Crystal record: SrAg2S2 (I4/mmm)

This crystal was built from BaAg2S2 (I4/mmm) by replacing Ba by Sr.

Method
VASP relaxed the cell in PBEsol, with PBE PAW potentials (S, Sr_sv, Ag), a 520 eV cutoff, Gaussian smearing of 0.02 eV. That geometry also served for the hybrid HSE06 (Quantum ESPRESSO). A copy was also relaxed with the machine-learned potential SevenNet-0.

Computing times, on virtual CPUs of a shared AMD EPYC server
Method | k-points | One run
PBEsol (VASP) | 6×6×6 | not given
r2SCAN (GPAW) | 6×6×6 | not given
MS1 (VASP) | 6×6×6 | not given
HSE06 (Quantum ESPRESSO) | 4×4×4 | 21 min on 16 CPUs
PBE0 (Quantum ESPRESSO) | 4×4×4 | 14 min on 16 CPUs
SevenNet-0 | n/a | under 1 s on 1 CPU
One run is the wall time to compute the 5-atom cell from scratch, at fixed geometry with those k-points, plus any analysis of its bands, orbitals and charges, which differs between methods.

A machine-learned potential finds that this structure, once disturbed, distorts and gains at least 63 meV per atom. The HSE06 k-mesh misses a band edge, which was reached by a step of 0.10 eV along the PBEsol bands. The formation energy's elemental references include the S8 molecule.

Properties
Property | Method and value
Band gap (eV) | PBEsol gives 0.57, HSE06 gives 1.55
Formation energy (eV/atom) | PBEsol gives −0.832, SevenNet-0 gives −0.810
Volume per atom (Å³) | PBEsol gives 20.48, SevenNet-0 gives 21.85
Bulk modulus (GPa) | PBEsol gives 69, SevenNet-0 gives 57
Harmonic-mean electron mass (m_e) | PBEsol gives 0.142

In PBEsol the gap is indirect; the valence edge is mainly S p and Ag d; the conduction edge is mainly S s and Ag s. PBE0 typically makes a semiconductor's gap 0.5 eV too wide. The hybrid PBE0 in the program Quantum ESPRESSO disagrees on the band gap, giving 2.21 eV.

Stability
At 0 K, PBEsol finds no imaginary vibration at the zone centre, though r2SCAN in the program GPAW finds a vibration that is very soft or unstable.

Structure
The crystal is tetragonal (I4/mmm). Its primitive cell in extended XYZ format, in Å:
5
Lattice="0 -3.9212 0 -3.9212 0 0 1.9606 -1.9606 -6.6596" pbc="T T T"
S -1.961 -1.961 -1.545
S 0 -3.921 -5.115
Ag -1.961 -3.921 -3.33
Ag 0 -1.961 -3.33
Sr 0 0 0